Relaxed structures: LaPd2Sb2

In LaPd2Sb2, one La atom in 6 was replaced by Ca, Y or Hf. All runs used one cell of 30 atoms, in which the atoms and the lattice relaxed.

LaPd2Sb2 (Cmme), relaxed in r2SCAN (VASP):
{"group": "Cmme", "cell": {"a": 6.625, "b": 6.633, "c": 10.454}, "sites": [["La", "4g", 0, 0.25, 0.7585], ["Pd", "4a", 0.25, 0, 0], ["Pd", "4g", 0, 0.25, 0.3761], ["Sb", "4b", 0.25, 0, 0.5], ["Sb", "4g", 0, 0.25, 0.1269]]}

LaPd2Sb2 (Cmme), relaxed in PBEsol (VASP):
{"group": "Cmme", "cell": {"a": 6.56, "b": 6.562, "c": 10.358}, "sites": [["La", "4g", 0, 0.25, 0.7581], ["Pd", "4a", 0.25, 0, 0], ["Pd", "4g", 0, 0.25, 0.3751], ["Sb", "4b", 0.25, 0, 0.5], ["Sb", "4g", 0, 0.25, 0.1265]]}

Ca substituting for La in LaPd2Sb2 (Cmme), 1 in 6, relaxed in r2SCAN (VASP):
{"group": "Cmm2", "cell": {"a": 6.606, "b": 19.784, "c": 10.527}, "sites": [["Ca", "2a", 0, 0, 0.2308], ["La", "2b", 0, 0.5, 0.7588], ["La", "4e", 0, 0.1657, 0.759], ["La", "4e", 0, 0.3346, 0.243], ["Pd", "2a", 0, 0, 0.6276], ["Pd", "2b", 0, 0.5, 0.3762], ["Pd", "4c", 0.25, 0.25, 0.001], ["Pd", "4e", 0, 0.1671, 0.3748], ["Pd", "4e", 0, 0.3334, 0.625], ["Pd", "8f", 0.2446, 0.4163, 0.9995], ["Sb", "2a", 0, 0, 0.8749], ["Sb", "2b", 0, 0.5, 0.1293], ["Sb", "4c", 0.25, 0.25, 0.5006], ["Sb", "4e", 0, 0.1661, 0.1273], ["Sb", "4e", 0, 0.3321, 0.872], ["Sb", "8f", 0.2489, 0.0832, 0.4997]]}

Ca substituting for La in LaPd2Sb2 (Cmme), 1 in 6, relaxed in PBEsol (VASP):
{"group": "Cmm2", "cell": {"a": 6.539, "b": 19.58, "c": 10.437}, "sites": [["Ca", "2a", 0, 0, 0.2315], ["La", "2b", 0, 0.5, 0.7581], ["La", "4e", 0, 0.1656, 0.7584], ["La", "4e", 0, 0.3343, 0.2437], ["Pd", "2a", 0, 0, 0.6286], ["Pd", "2b", 0, 0.5, 0.3753], ["Pd", "4c", 0.25, 0.25, 0.0011], ["Pd", "4e", 0, 0.1671, 0.3738], ["Pd", "4e", 0, 0.3333, 0.6259], ["Pd", "8f", 0.2446, 0.4162, 0.9994], ["Sb", "2a", 0, 0, 0.8753], ["Sb", "2b", 0, 0.5, 0.129], ["Sb", "4c", 0.25, 0.25, 0.5006], ["Sb", "4e", 0, 0.166, 0.1269], ["Sb", "4e", 0, 0.332, 0.8721], ["Sb", "8f", 0.249, 0.0832, 0.5]]}

Y substituting for La in LaPd2Sb2 (Cmme), 1 in 6, relaxed in r2SCAN (VASP):
{"group": "Cmm2", "cell": {"a": 6.613, "b": 19.791, "c": 10.471}, "sites": [["La", "2b", 0, 0.5, 0.7577], ["La", "4e", 0, 0.1669, 0.7596], ["La", "4e", 0, 0.3338, 0.2423], ["Pd", "2a", 0, 0, 0.6231], ["Pd", "2b", 0, 0.5, 0.3733], ["Pd", "4c", 0.25, 0.25, 0.9999], ["Pd", "4e", 0, 0.1664, 0.3759], ["Pd", "4e", 0, 0.334, 0.6263], ["Pd", "8f", 0.242, 0.0817, 0.0033], ["Sb", "2a", 0, 0, 0.87], ["Sb", "2b", 0, 0.5, 0.1264], ["Sb", "4c", 0.25, 0.25, 0.5015], ["Sb", "4e", 0, 0.167, 0.1284], ["Sb", "4e", 0, 0.3352, 0.8757], ["Sb", "8f", 0.2498, 0.083, 0.4978], ["Y", "2a", 0, 0, 0.2259]]}

Y substituting for La in LaPd2Sb2 (Cmme), 1 in 6, relaxed in PBEsol (VASP):
{"group": "Cmm2", "cell": {"a": 6.542, "b": 19.601, "c": 10.378}, "sites": [["La", "2b", 0, 0.5, 0.7568], ["La", "4e", 0, 0.1668, 0.7587], ["La", "4e", 0, 0.3337, 0.2432], ["Pd", "2a", 0, 0, 0.6239], ["Pd", "2b", 0, 0.5, 0.3723], ["Pd", "4c", 0.25, 0.25, 0.9997], ["Pd", "4e", 0, 0.1665, 0.3749], ["Pd", "4e", 0, 0.3339, 0.6272], ["Pd", "8f", 0.2429, 0.082, 0.0029], ["Sb", "2a", 0, 0, 0.8704], ["Sb", "2b", 0, 0.5, 0.1258], ["Sb", "4c", 0.25, 0.25, 0.5015], ["Sb", "4e", 0, 0.1672, 0.1279], ["Sb", "4e", 0, 0.3351, 0.8759], ["Sb", "8f", 0.25, 0.4169, 0.498], ["Y", "2a", 0, 0, 0.2294]]}

Hf substituting for La in LaPd2Sb2 (Cmme), 1 in 6, relaxed in r2SCAN (VASP):
{"group": "Cmm2", "cell": {"a": 6.555, "b": 19.579, "c": 10.716}, "sites": [["Hf", "2a", 0, 0, 0.1636], ["La", "2b", 0, 0.5, 0.7565], ["La", "4e", 0, 0.1677, 0.7629], ["La", "4e", 0, 0.3358, 0.2434], ["Pd", "2a", 0, 0, 0.6237], ["Pd", "2b", 0, 0.5, 0.3725], ["Pd", "4c", 0.25, 0.25, 0.0026], ["Pd", "4e", 0, 0.1678, 0.3753], ["Pd", "4e", 0, 0.3345, 0.6329], ["Pd", "8f", 0.2333, 0.0802, 0.0075], ["Sb", "2a", 0, 0, 0.8625], ["Sb", "2b", 0, 0.5, 0.1313], ["Sb", "4c", 0.25, 0.25, 0.5053], ["Sb", "4e", 0, 0.1686, 0.1336], ["Sb", "4e", 0, 0.3357, 0.8776], ["Sb", "8f", 0.2497, 0.4164, 0.4982]]}

Hf substituting for La in LaPd2Sb2 (Cmme), 1 in 6, relaxed in PBEsol (VASP):
{"group": "Cmm2", "cell": {"a": 6.468, "b": 19.328, "c": 10.654}, "sites": [["Hf", "2a", 0, 0, 0.1744], ["La", "2b", 0, 0.5, 0.7569], ["La", "4e", 0, 0.1674, 0.7623], ["La", "4e", 0, 0.3354, 0.2438], ["Pd", "2a", 0, 0, 0.6257], ["Pd", "2b", 0, 0.5, 0.3688], ["Pd", "4c", 0.25, 0.25, 0.0015], ["Pd", "4e", 0, 0.1675, 0.3731], ["Pd", "4e", 0, 0.3346, 0.6348], ["Pd", "8f", 0.2336, 0.0804, 0.0069], ["Sb", "2a", 0, 0, 0.8634], ["Sb", "2b", 0, 0.5, 0.1292], ["Sb", "4c", 0.25, 0.25, 0.505], ["Sb", "4e", 0, 0.1687, 0.1328], ["Sb", "4e", 0, 0.3363, 0.8781], ["Sb", "8f", 0.2495, 0.4166, 0.4977]]}
